Relaxed structures: Na2Pb2S3

In Na2Pb2S3, a fraction x of the Na atoms was replaced by Li. Every composition used one cell of 7 atoms with 2 of these sites, and the atoms and the lattice relaxed.

Na2Pb2S3 (C2/m), relaxed in PBEsol (our DFT code):
{"group": "C2/m", "cell": {"a": 13.896, "b": 4.256, "c": 7.091, "beta": 109.44}, "sites": [["Na", "4i", 0.1623, 0, 0.3413], ["Pb", "4i", 0.1182, 0.5, 0.8861], ["S", "2a", 0, 0, 0], ["S", "4i", 0.2355, 0, 0.7563]]}

Na2Pb2S3 (C2/m), relaxed in WC (GPAW):
{"group": "C2/m", "cell": {"a": 13.887, "b": 4.255, "c": 7.098, "beta": 109.12}, "sites": [["Na", "4i", 0.1612, 0, 0.3423], ["Pb", "4i", 0.1186, 0.5, 0.8868], ["S", "2a", 0, 0, 0], ["S", "4i", 0.2362, 0, 0.7573]]}

Na2Pb2S3 (C2/m), relaxed in GAM (VASP):
{"group": "C2/m", "cell": {"a": 14.403, "b": 4.404, "c": 7.235, "beta": 110.88}, "sites": [["Na", "4i", 0.1661, 0, 0.338], ["Pb", "4i", 0.1179, 0.5, 0.8874], ["S", "2a", 0, 0, 0], ["S", "4i", 0.2352, 0, 0.7536]]}

Na2Pb2S3 (C2/m), relaxed in LDA (SIESTA):
{"group": "C2/m", "cell": {"a": 13.803, "b": 4.22, "c": 6.985, "beta": 109.86}, "sites": [["Na", "4i", 0.1629, 0, 0.341], ["Pb", "4i", 0.1155, 0.5, 0.8761], ["S", "2a", 0, 0, 0], ["S", "4i", 0.2356, 0, 0.7553]]}

NaLiPb2S3 (Cm), relaxed in r2SCAN (our DFT code):
{"group": "Cm", "cell": {"a": 13.885, "b": 4.233, "c": 6.818, "beta": 114.26}, "sites": [["Li", "2a", 0.3215, 0.5, 0.6748], ["Na", "2a", 0.1685, 0, 0.3315], ["Pb", "2a", 0.1091, 0.5, 0.8618], ["Pb", "2a", 0.3943, 0, 0.1461], ["S", "2a", 0.2408, 0, 0.7569], ["S", "2a", 0.2727, 0.5, 0.2588], ["S", "2a", 0.4931, 0.5, 0.9701]]}

NaLiPb2S3 (Cm), relaxed in WC (GPAW):
{"group": "Cm", "cell": {"a": 13.727, "b": 4.189, "c": 6.78, "beta": 112.59}, "sites": [["Li", "2a", 0.3238, 0.5, 0.6716], ["Na", "2a", 0.1631, 0, 0.3332], ["Pb", "2a", 0.1129, 0.5, 0.8666], ["Pb", "2a", 0.393, 0, 0.1426], ["S", "2a", 0.2424, 0, 0.7583], ["S", "2a", 0.2719, 0.5, 0.2583], ["S", "2a", 0.4929, 0.5, 0.9693]]}

NaLiPb2S3 (Cm), relaxed in GAM (VASP):
{"group": "Cm", "cell": {"a": 14.239, "b": 4.333, "c": 6.972, "beta": 114.51}, "sites": [["Li", "2a", 0.3234, 0.5, 0.6765], ["Na", "2a", 0.1699, 0, 0.3313], ["Pb", "2a", 0.1101, 0.5, 0.8685], ["Pb", "2a", 0.39, 0, 0.1378], ["S", "2a", 0.2397, 0, 0.7522], ["S", "2a", 0.2728, 0.5, 0.2621], ["S", "2a", 0.4942, 0.5, 0.9716]]}

NaLiPb2S3 (Cm), relaxed in LDA (SIESTA):
{"group": "Cm", "cell": {"a": 13.63, "b": 4.157, "c": 6.646, "beta": 114.42}, "sites": [["Li", "2a", 0.32, 0.5, 0.6692], ["Na", "2a", 0.1682, 0, 0.33], ["Pb", "2a", 0.106, 0.5, 0.8491], ["Pb", "2a", 0.4, 0, 0.1617], ["S", "2a", 0.2398, 0, 0.7596], ["S", "2a", 0.2745, 0.5, 0.2608], ["S", "2a", 0.4913, 0.5, 0.9697]]}

Li2Pb2S3 (C2/m), relaxed in PBEsol (our DFT code):
{"group": "C2/m", "cell": {"a": 13.02, "b": 4.127, "c": 6.532, "beta": 117.85}, "sites": [["Li", "4i", 0.194, 0, 0.062], ["Pb", "4i", 0.0908, 0.5, 0.3521], ["S", "2a", 0, 0, 0], ["S", "4i", 0.2202, 0, 0.7154]]}

Li2Pb2S3 (C2/m), relaxed in r2SCAN (our DFT code):
{"group": "C2/m", "cell": {"a": 13.258, "b": 4.167, "c": 6.613, "beta": 117.96}, "sites": [["Li", "4i", 0.1922, 0, 0.0582], ["Pb", "4i", 0.0932, 0.5, 0.351], ["S", "2a", 0, 0, 0], ["S", "4i", 0.2227, 0, 0.7189]]}

Li2Pb2S3 (C2/m), relaxed in WC (GPAW):
{"group": "C2/m", "cell": {"a": 13.056, "b": 4.136, "c": 6.536, "beta": 117.92}, "sites": [["Li", "4i", 0.1943, 0, 0.0619], ["Pb", "4i", 0.0906, 0.5, 0.352], ["S", "2a", 0, 0, 0], ["S", "4i", 0.2202, 0, 0.7129]]}

Li2Pb2S3 (C2/m), relaxed in GAM (VASP):
{"group": "C2/m", "cell": {"a": 13.908, "b": 4.262, "c": 6.732, "beta": 118.29}, "sites": [["Li", "4i", 0.1865, 0, 0.0475], ["Pb", "4i", 0.0998, 0.5, 0.3526], ["S", "2a", 0, 0, 0], ["S", "4i", 0.2275, 0, 0.7269]]}

Li2Pb2S3 (C2/m), relaxed in LDA (SIESTA) (doubtful: it relaxed to a cell whose proportions differ from the given one's by over 8%):
{"group": "C2/m", "cell": {"a": 12.322, "b": 4.115, "c": 6.583, "beta": 117.58}, "sites": [["Li", "4i", 0.2041, 0, 0.0756], ["Pb", "4i", 0.0817, 0.5, 0.3445], ["S", "2a", 0, 0, 0], ["S", "4i", 0.2106, 0, 0.7085]]}
